Relaxed structures: TaTiS2Se2

Biaxial strain was applied to TaTiS2Se2 in the (100) plane. Positive strain is tensile. Indices refer to the conventional cell of the ordered crystal (C2/m). The atoms and the rest of the lattice relaxed, so that the only stress is the imposed one.

TaTiS2Se2 (C2/m), -1.5% biaxial strain in the (100) plane, relaxed in PBE+D3(BJ) (VASP):
{"group": "C2/m", "cell": {"a": 13.132, "b": 3.349, "c": 5.807, "beta": 115.48}, "sites": [["S", "4i", 0.1257, 0.5, 0.2935], ["Se", "4i", 0.1392, 0, 0.7972], ["Ta", "2a", 0, 0, 0], ["Ti", "2d", 0, 0.5, 0.5]]}

TaTiS2Se2 (C2/m), -0.75% biaxial strain in the (100) plane, relaxed in PBE+D3(BJ) (VASP):
{"group": "C2/m", "cell": {"a": 13.12, "b": 3.374, "c": 5.852, "beta": 115.75}, "sites": [["S", "4i", 0.1253, 0.5, 0.2929], ["Se", "4i", 0.1388, 0, 0.7973], ["Ta", "2a", 0, 0, 0], ["Ti", "2d", 0, 0.5, 0.5]]}

TaTiS2Se2 (C2/m), +0.75% biaxial strain in the (100) plane, relaxed in PBE+D3(BJ) (VASP):
{"group": "C2/m", "cell": {"a": 13.099, "b": 3.425, "c": 5.94, "beta": 116.29}, "sites": [["S", "4i", 0.1243, 0.5, 0.2917], ["Se", "4i", 0.138, 0, 0.7974], ["Ta", "2a", 0, 0, 0], ["Ti", "2d", 0, 0.5, 0.5]]}

TaTiS2Se2 (C2/m), +1.5% biaxial strain in the (100) plane, relaxed in PBE+D3(BJ) (VASP):
{"group": "C2/m", "cell": {"a": 13.089, "b": 3.451, "c": 5.984, "beta": 116.53}, "sites": [["S", "4i", 0.1237, 0.5, 0.2909], ["Se", "4i", 0.1376, 0, 0.7973], ["Ta", "2a", 0, 0, 0], ["Ti", "2d", 0, 0.5, 0.5]]}

TaTiS2Se2 (C2/m), +1.5% biaxial strain in the (100) plane, other dimensions held, relaxed in PBE+D3(BJ) (VASP):
{"group": "C2/m", "cell": {"a": 13.148, "b": 3.451, "c": 5.984, "beta": 116.36}, "sites": [["S", "4i", 0.123, 0.5, 0.2901], ["Se", "4i", 0.1369, 0, 0.7966], ["Ta", "2a", 0, 0, 0], ["Ti", "2d", 0, 0.5, 0.5]]}
